Relaxed structures: HfCu2

Biaxial strain was applied to HfCu2 in the (0001) plane. Positive strain is tensile. The atoms and the rest of the lattice relaxed, so that the only stress is the imposed one.

HfCu2 (P6/mmm), relaxed in SG4 (VASP):
{"group": "P6/mmm", "cell": {"a": 4.218, "c": 2.836}, "sites": [["Cu", "2d", "1/3", "2/3", 0.5], ["Hf", "1a", 0, 0, 0]]}

HfCu2 (P6/mmm), relaxed in r2SCAN+SOC (our DFT code):
{"group": "P6/mmm", "cell": {"a": 4.219, "c": 2.879}, "sites": [["Cu", "2d", "1/3", "2/3", 0.5], ["Hf", "1a", 0, 0, 0]]}

HfCu2 (P6/mmm), relaxed in HSE06 (our DFT code):
{"group": "P6/mmm", "cell": {"a": 4.3, "c": 2.844}, "sites": [["Cu", "2d", "1/3", "2/3", 0.5], ["Hf", "1a", 0, 0, 0]]}

HfCu2 (P6/mmm), relaxed in HSEsol (our DFT code):
{"group": "P6/mmm", "cell": {"a": 4.251, "c": 2.808}, "sites": [["Cu", "2d", "1/3", "2/3", 0.5], ["Hf", "1a", 0, 0, 0]]}

HfCu2 (P6/mmm), +0.75% biaxial strain in the (0001) plane, relaxed in r2SCAN (our DFT code):
{"group": "P6/mmm", "cell": {"a": 4.256, "c": 2.852}, "sites": [["Cu", "2d", "1/3", "2/3", 0.5], ["Hf", "1a", 0, 0, 0]]}

HfCu2 (P6/mmm), +0.75% biaxial strain in the (0001) plane, relaxed in PBEsol (our DFT code):
{"group": "P6/mmm", "cell": {"a": 4.243, "c": 2.807}, "sites": [["Cu", "2d", "1/3", "2/3", 0.5], ["Hf", "1a", 0, 0, 0]]}

HfCu2 (P6/mmm), +0.75% biaxial strain in the (0001) plane, relaxed in SG4 (VASP):
{"group": "P6/mmm", "cell": {"a": 4.25, "c": 2.807}, "sites": [["Cu", "2d", "1/3", "2/3", 0.5], ["Hf", "1a", 0, 0, 0]]}

HfCu2 (P6/mmm), +0.75% biaxial strain in the (0001) plane, relaxed in r2SCAN+SOC (our DFT code):
{"group": "P6/mmm", "cell": {"a": 4.251, "c": 2.857}, "sites": [["Cu", "2d", "1/3", "2/3", 0.5], ["Hf", "1a", 0, 0, 0]]}

HfCu2 (P6/mmm), +0.75% biaxial strain in the (0001) plane, relaxed in HSE06 (our DFT code):
{"group": "P6/mmm", "cell": {"a": 4.332, "c": 2.83}, "sites": [["Cu", "2d", "1/3", "2/3", 0.5], ["Hf", "1a", 0, 0, 0]]}

HfCu2 (P6/mmm), +0.75% biaxial strain in the (0001) plane, relaxed in HSEsol (our DFT code):
{"group": "P6/mmm", "cell": {"a": 4.284, "c": 2.794}, "sites": [["Cu", "2d", "1/3", "2/3", 0.5], ["Hf", "1a", 0, 0, 0]]}

HfCu2 (P6/mmm), +1.5% biaxial strain in the (0001) plane, relaxed in r2SCAN (our DFT code):
{"group": "P6/mmm", "cell": {"a": 4.288, "c": 2.828}, "sites": [["Cu", "2d", "1/3", "2/3", 0.5], ["Hf", "1a", 0, 0, 0]]}

HfCu2 (P6/mmm), +1.5% biaxial strain in the (0001) plane, relaxed in PBEsol (our DFT code):
{"group": "P6/mmm", "cell": {"a": 4.275, "c": 2.781}, "sites": [["Cu", "2d", "1/3", "2/3", 0.5], ["Hf", "1a", 0, 0, 0]]}

HfCu2 (P6/mmm), +1.5% biaxial strain in the (0001) plane, relaxed in SG4 (VASP):
{"group": "P6/mmm", "cell": {"a": 4.281, "c": 2.782}, "sites": [["Cu", "2d", "1/3", "2/3", 0.5], ["Hf", "1a", 0, 0, 0]]}

HfCu2 (P6/mmm), +1.5% biaxial strain in the (0001) plane, relaxed in r2SCAN+SOC (our DFT code):
{"group": "P6/mmm", "cell": {"a": 4.282, "c": 2.833}, "sites": [["Cu", "2d", "1/3", "2/3", 0.5], ["Hf", "1a", 0, 0, 0]]}

HfCu2 (P6/mmm), +1.5% biaxial strain in the (0001) plane, relaxed in HSE06 (our DFT code):
{"group": "P6/mmm", "cell": {"a": 4.365, "c": 2.819}, "sites": [["Cu", "2d", "1/3", "2/3", 0.5], ["Hf", "1a", 0, 0, 0]]}

HfCu2 (P6/mmm), +1.5% biaxial strain in the (0001) plane, relaxed in HSEsol (our DFT code):
{"group": "P6/mmm", "cell": {"a": 4.315, "c": 2.78}, "sites": [["Cu", "2d", "1/3", "2/3", 0.5], ["Hf", "1a", 0, 0, 0]]}

HfCu2 (P6/mmm), +2.25% biaxial strain in the (0001) plane, relaxed in r2SCAN (our DFT code):
{"group": "P6/mmm", "cell": {"a": 4.319, "c": 2.797}, "sites": [["Cu", "2d", "1/3", "2/3", 0.5], ["Hf", "1a", 0, 0, 0]]}

HfCu2 (P6/mmm), +2.25% biaxial strain in the (0001) plane, relaxed in PBEsol (our DFT code):
{"group": "P6/mmm", "cell": {"a": 4.306, "c": 2.763}, "sites": [["Cu", "2d", "1/3", "2/3", 0.5], ["Hf", "1a", 0, 0, 0]]}

HfCu2 (P6/mmm), +2.25% biaxial strain in the (0001) plane, relaxed in LDA (VASP):
{"group": "P6/mmm", "cell": {"a": 4.269, "c": 2.718}, "sites": [["Cu", "2d", "1/3", "2/3", 0.5], ["Hf", "1a", 0, 0, 0]]}

HfCu2 (P6/mmm), +2.25% biaxial strain in the (0001) plane, relaxed in SG4 (VASP):
{"group": "P6/mmm", "cell": {"a": 4.313, "c": 2.764}, "sites": [["Cu", "2d", "1/3", "2/3", 0.5], ["Hf", "1a", 0, 0, 0]]}

HfCu2 (P6/mmm), +2.25% biaxial strain in the (0001) plane, relaxed in r2SCAN+SOC (our DFT code):
{"group": "P6/mmm", "cell": {"a": 4.314, "c": 2.803}, "sites": [["Cu", "2d", "1/3", "2/3", 0.5], ["Hf", "1a", 0, 0, 0]]}

HfCu2 (P6/mmm), +2.25% biaxial strain in the (0001) plane, relaxed in HSE06 (our DFT code):
{"group": "P6/mmm", "cell": {"a": 4.397, "c": 2.807}, "sites": [["Cu", "2d", "1/3", "2/3", 0.5], ["Hf", "1a", 0, 0, 0]]}

HfCu2 (P6/mmm), +2.25% biaxial strain in the (0001) plane, relaxed in HSEsol (our DFT code):
{"group": "P6/mmm", "cell": {"a": 4.347, "c": 2.763}, "sites": [["Cu", "2d", "1/3", "2/3", 0.5], ["Hf", "1a", 0, 0, 0]]}

HfCu2 (P6/mmm), +2.25% biaxial strain in the (0001) plane, other dimensions held, relaxed in r2SCAN (our DFT code):
{"group": "P6/mmm", "cell": {"a": 4.319, "c": 2.874}, "sites": [["Cu", "2d", "1/3", "2/3", 0.5], ["Hf", "1a", 0, 0, 0]]}

HfCu2 (P6/mmm), +2.25% biaxial strain in the (0001) plane, other dimensions held, relaxed in PBEsol (our DFT code):
{"group": "P6/mmm", "cell": {"a": 4.306, "c": 2.836}, "sites": [["Cu", "2d", "1/3", "2/3", 0.5], ["Hf", "1a", 0, 0, 0]]}

HfCu2 (P6/mmm), +2.25% biaxial strain in the (0001) plane, other dimensions held, relaxed in SG4 (VASP):
{"group": "P6/mmm", "cell": {"a": 4.313, "c": 2.836}, "sites": [["Cu", "2d", "1/3", "2/3", 0.5], ["Hf", "1a", 0, 0, 0]]}

HfCu2 (P6/mmm), +2.25% biaxial strain in the (0001) plane, other dimensions held, relaxed in r2SCAN+SOC (our DFT code):
{"group": "P6/mmm", "cell": {"a": 4.314, "c": 2.878}, "sites": [["Cu", "2d", "1/3", "2/3", 0.5], ["Hf", "1a", 0, 0, 0]]}

HfCu2 (P6/mmm), +2.25% biaxial strain in the (0001) plane, other dimensions held, relaxed in HSE06 (our DFT code):
{"group": "P6/mmm", "cell": {"a": 4.397, "c": 2.843}, "sites": [["Cu", "2d", "1/3", "2/3", 0.5], ["Hf", "1a", 0, 0, 0]]}

HfCu2 (P6/mmm), +2.25% biaxial strain in the (0001) plane, other dimensions held, relaxed in HSEsol (our DFT code):
{"group": "P6/mmm", "cell": {"a": 4.347, "c": 2.807}, "sites": [["Cu", "2d", "1/3", "2/3", 0.5], ["Hf", "1a", 0, 0, 0]]}
